Relaxed structures: ZrSe

One point defect at a time was put into ZrSe: Se-on-Zr antisite; H interstitial; O interstitial. The perfect cell has 54 atoms. Its lattice was held, and the atoms relaxed.

ZrSe (P-6m2), relaxed in r2SCAN+rVV10:
{"group": "P-6m2", "cell": {"a": 3.566, "c": 3.619}, "sites": [["Se", "1b", 0, 0, 0.5], ["Zr", "1e", "2/3", "1/3", 0]]}

A neutral Se-on-Zr antisite in ZrSe (P-6m2), 54-atom cell, relaxed in r2SCAN:
54
Lattice="10.7399 0 0 -5.37 9.301 0 0 0 10.8773" pbc="T T T"
Se 0.002 0.678 0.278
Se 3.579 2.034 1.77
Se 7.166 2.034 1.77
Se -1.811 5.149 1.789
Se 1.816 5.149 1.789
Se 5.372 5.154 1.774
Se 0.002 8.23 1.792
Se -3.515 8.183 1.86
Se 3.519 8.183 1.86
Se 0.002 2.415 2.105
Zr 0.002 0.012 3.518
Zr 5.372 3.081 3.601
Zr 0.002 6.176 3.604
Zr 3.583 6.175 3.616
Zr 7.162 6.175 3.616
Zr -1.769 9.265 3.605
Zr 1.774 9.265 3.605
Zr 1.897 3.121 3.669
Zr 8.848 3.121 3.669
Se 3.624 2.023 5.441
Se 7.121 2.023 5.441
Se 0.002 2.054 5.401
Se 5.372 5.145 5.433
Se -1.795 5.186 5.422
Se 1.8 5.186 5.422
Se 0.002 8.236 5.421
Se -3.594 8.266 5.402
Se 3.599 8.266 5.402
Zr 0.002 0.001 7.225
Zr 1.826 3.118 7.182
Zr 8.919 3.118 7.182
Zr -3.57 6.203 7.238
Zr 0.002 6.173 7.235
Zr 3.575 6.203 7.238
Zr -1.791 9.248 7.238
Zr 1.796 9.248 7.238
Zr 5.372 3.082 7.26
Se 0.002 2.179 8.799
Se -1.795 5.138 9.048
Se 1.8 5.138 9.048
Se -3.594 8.244 9.005
Se 0.002 8.232 9.047
Se 3.598 8.244 9.005
Se 3.562 2.03 9.064
Se 7.183 2.03 9.064
Se 5.372 5.159 9.064
Zr -1.67 3.055 10.865
Zr 1.675 3.055 10.865
Zr 5.372 3.074 10.85
Zr -3.569 6.183 10.853
Zr 0.002 6.162 10.863
Zr 3.574 6.183 10.853
Zr -1.776 9.228 10.856
Zr 1.781 9.228 10.856

A neutral Se-on-Zr antisite in ZrSe (P-6m2), 54-atom cell, relaxed in PBEsol:
54
Lattice="10.5892 0 0 -5.2946 9.1705 0 0 0 10.7965" pbc="T T T"
Se 0.002 0.568 0.265
Se 3.536 2.013 1.764
Se 7.058 2.013 1.764
Se -1.783 5.075 1.776
Se 1.788 5.075 1.776
Se 5.297 5.085 1.761
Se -3.464 8.074 1.837
Se 0.002 8.119 1.776
Se 3.468 8.074 1.837
Se 0.002 2.354 2.047
Zr 0.002 0.015 3.497
Zr 5.297 3.043 3.576
Zr 1.856 3.081 3.636
Zr 8.737 3.081 3.636
Zr 0.002 6.086 3.577
Zr 3.531 6.09 3.588
Zr 7.063 6.09 3.588
Zr -1.745 9.14 3.578
Zr 1.75 9.14 3.578
Se 0.002 2.029 5.362
Se 3.57 1.999 5.4
Se 7.024 1.999 5.4
Se -1.769 5.114 5.386
Se 1.774 5.114 5.386
Se 5.297 5.076 5.394
Se 0.002 8.12 5.381
Se -3.542 8.152 5.36
Se 3.547 8.152 5.36
Zr 1.794 3.07 7.138
Zr 8.8 3.07 7.138
Zr 5.297 3.044 7.205
Zr -3.519 6.119 7.184
Zr 0.002 6.087 7.184
Zr 3.524 6.119 7.184
Zr -1.766 9.121 7.184
Zr 1.771 9.121 7.184
Zr -5.292 9.169 7.167
Se 0.002 2.123 8.776
Se -3.55 8.136 8.944
Se 3.555 8.136 8.944
Se 3.52 2.008 8.989
Se 7.074 2.008 8.989
Se -1.769 5.064 8.981
Se 1.773 5.064 8.981
Se 5.297 5.091 8.995
Se 0.002 8.12 8.983
Zr -1.675 3.005 10.783
Zr 1.679 3.005 10.783
Zr 5.297 3.036 10.77
Zr -3.513 6.099 10.772
Zr 0.002 6.076 10.784
Zr 3.517 6.099 10.772
Zr -1.759 9.117 10.775
Zr 1.764 9.117 10.775

A neutral Se-on-Zr antisite in ZrSe (P-6m2), 54-atom cell, relaxed in r2SCAN+rVV10:
54
Lattice="10.6976 0 0 -5.3488 9.2644 0 0 0 10.8579" pbc="T T T"
Se 0.002 0.661 0.264
Se 3.565 2.027 1.768
Se 7.138 2.027 1.768
Se -1.803 5.128 1.786
Se 1.808 5.128 1.786
Se 5.351 5.134 1.772
Se 0.002 8.198 1.788
Se -3.505 8.154 1.853
Se 3.51 8.154 1.853
Se 0.002 2.394 2.093
Zr 0.002 0.011 3.517
Zr 5.351 3.069 3.595
Zr 0.002 6.151 3.598
Zr 3.569 6.151 3.609
Zr 7.134 6.151 3.609
Zr -1.764 9.229 3.598
Zr 1.768 9.229 3.598
Zr 1.885 3.109 3.661
Zr 8.817 3.109 3.661
Se 0.002 2.047 5.392
Se 3.609 2.015 5.431
Se 7.093 2.015 5.431
Se 5.351 5.125 5.423
Se -1.788 5.166 5.413
Se 1.793 5.166 5.413
Se -3.58 8.234 5.393
Se 0.002 8.204 5.412
Se 3.584 8.234 5.393
Zr 0.002 0 7.212
Zr 1.819 3.105 7.17
Zr 5.351 3.07 7.246
Zr 8.884 3.105 7.17
Zr 0.002 6.149 7.222
Zr -3.557 6.179 7.225
Zr 3.562 6.179 7.225
Zr -1.785 9.212 7.226
Zr 1.789 9.212 7.226
Se 0.002 2.168 8.79
Se 3.549 2.023 9.047
Se 7.153 2.023 9.047
Se -1.788 5.118 9.032
Se 1.793 5.118 9.032
Se 5.351 5.138 9.047
Se -3.583 8.213 8.993
Se 0.002 8.2 9.032
Se 3.587 8.213 8.993
Zr -1.668 3.043 10.845
Zr 1.673 3.043 10.845
Zr 5.351 3.062 10.832
Zr 0.002 6.138 10.844
Zr -3.555 6.159 10.834
Zr 3.56 6.159 10.834
Zr -1.771 9.195 10.837
Zr 1.776 9.195 10.837

A neutral H interstitial in ZrSe (P-6m2), 54-atom cell, relaxed in r2SCAN:
{"group": "P-6m2", "cell": {"a": 10.74, "c": 10.877}, "sites": [["H", "1a", 0, 0, 0], ["Se", "3k", 0.2222, 0.4445, 0.5], ["Se", "3k", 0.2222, 0.1111, 0.5], ["Se", "3k", 0.5553, 0.1106, 0.5], ["Se", "6n", 0.2221, 0.4442, 0.1667], ["Se", "6n", 0.2256, 0.1128, 0.1686], ["Se", "6n", 0.5555, 0.1111, 0.1666], ["Zr", "3j", 0.1113, 0.2225, 0], ["Zr", "3j", 0.1114, 0.5557, 0], ["Zr", "3j", 0.4451, 0.2225, 0], ["Zr", "6n", 0.1111, 0.2222, 0.3333], ["Zr", "6n", 0.1111, 0.5556, 0.3332], ["Zr", "6n", 0.4454, 0.2227, 0.3338]]}

A neutral H interstitial in ZrSe (P-6m2), 54-atom cell, relaxed in PBEsol:
{"group": "P-6m2", "cell": {"a": 10.589, "c": 10.796}, "sites": [["H", "1a", 0, 0, 0], ["Se", "3k", 0.2222, 0.1111, 0.5], ["Se", "3k", 0.2222, 0.4444, 0.5], ["Se", "3k", 0.5553, 0.1107, 0.5], ["Se", "6n", 0.2222, 0.4443, 0.1668], ["Se", "6n", 0.2256, 0.1128, 0.1684], ["Se", "6n", 0.5555, 0.111, 0.1666], ["Zr", "3j", 0.1113, 0.2226, 0], ["Zr", "3j", 0.1114, 0.5557, 0], ["Zr", "3j", 0.4452, 0.2226, 0], ["Zr", "6n", 0.1111, 0.2221, 0.3331], ["Zr", "6n", 0.1111, 0.5556, 0.3333], ["Zr", "6n", 0.4453, 0.2227, 0.3338]]}

A neutral H interstitial in ZrSe (P-6m2), 54-atom cell, relaxed in r2SCAN+rVV10:
{"group": "P-6m2", "cell": {"a": 10.698, "c": 10.858}, "sites": [["H", "1a", 0, 0, 0], ["Se", "3k", 0.2222, 0.4444, 0.5], ["Se", "3k", 0.2222, 0.1111, 0.5], ["Se", "3k", 0.5553, 0.1107, 0.5], ["Se", "6n", 0.2221, 0.4443, 0.1667], ["Se", "6n", 0.2256, 0.1128, 0.1685], ["Se", "6n", 0.5555, 0.1111, 0.1666], ["Zr", "3j", 0.1114, 0.5557, 0], ["Zr", "3j", 0.1114, 0.2227, 0], ["Zr", "3j", 0.4451, 0.2226, 0], ["Zr", "6n", 0.1111, 0.2221, 0.3332], ["Zr", "6n", 0.1111, 0.5556, 0.3333], ["Zr", "6n", 0.4453, 0.2227, 0.3338]]}

A neutral O interstitial in ZrSe (P-6m2), 54-atom cell, relaxed in r2SCAN:
{"group": "P-6m2", "cell": {"a": 10.74, "c": 10.877}, "sites": [["O", "1a", 0, 0, 0], ["Se", "3k", 0.2221, 0.4442, 0.5], ["Se", "3k", 0.2226, 0.1113, 0.5], ["Se", "3k", 0.5547, 0.1095, 0.5], ["Se", "6n", 0.2223, 0.4446, 0.1669], ["Se", "6n", 0.231, 0.1155, 0.1738], ["Se", "6n", 0.5556, 0.1112, 0.1668], ["Zr", "3j", 0.1107, 0.5553, 0], ["Zr", "3j", 0.1112, 0.2224, 0], ["Zr", "3j", 0.4445, 0.2223, 0], ["Zr", "6n", 0.1111, 0.2222, 0.3334], ["Zr", "6n", 0.1118, 0.5559, 0.3334], ["Zr", "6n", 0.4468, 0.2234, 0.3348]]}

A neutral O interstitial in ZrSe (P-6m2), 54-atom cell, relaxed in PBEsol:
{"group": "P-6m2", "cell": {"a": 10.589, "c": 10.796}, "sites": [["O", "1a", 0, 0, 0], ["Se", "3k", 0.2221, 0.4441, 0.5], ["Se", "3k", 0.2225, 0.1112, 0.5], ["Se", "3k", 0.5547, 0.1094, 0.5], ["Se", "6n", 0.2225, 0.445, 0.1671], ["Se", "6n", 0.2311, 0.1155, 0.1732], ["Se", "6n", 0.5556, 0.1112, 0.167], ["Zr", "3j", 0.1107, 0.5554, 0], ["Zr", "3j", 0.1119, 0.2237, 0], ["Zr", "3j", 0.4447, 0.2223, 0], ["Zr", "6n", 0.1111, 0.2221, 0.3332], ["Zr", "6n", 0.1117, 0.5558, 0.3335], ["Zr", "6n", 0.4467, 0.2234, 0.3349]]}

A neutral O interstitial in ZrSe (P-6m2), 54-atom cell, relaxed in r2SCAN+rVV10:
{"group": "P-6m2", "cell": {"a": 10.698, "c": 10.858}, "sites": [["O", "1a", 0, 0, 0], ["Se", "3k", 0.2221, 0.4442, 0.5], ["Se", "3k", 0.2226, 0.1113, 0.5], ["Se", "3k", 0.5547, 0.1095, 0.5], ["Se", "6n", 0.2224, 0.4447, 0.1669], ["Se", "6n", 0.2309, 0.1155, 0.1735], ["Se", "6n", 0.5556, 0.1112, 0.1668], ["Zr", "3j", 0.1107, 0.5553, 0], ["Zr", "3j", 0.1114, 0.2229, 0], ["Zr", "3j", 0.4445, 0.2223, 0], ["Zr", "6n", 0.1111, 0.2222, 0.3333], ["Zr", "6n", 0.1118, 0.5559, 0.3335], ["Zr", "6n", 0.4467, 0.2234, 0.3348]]}
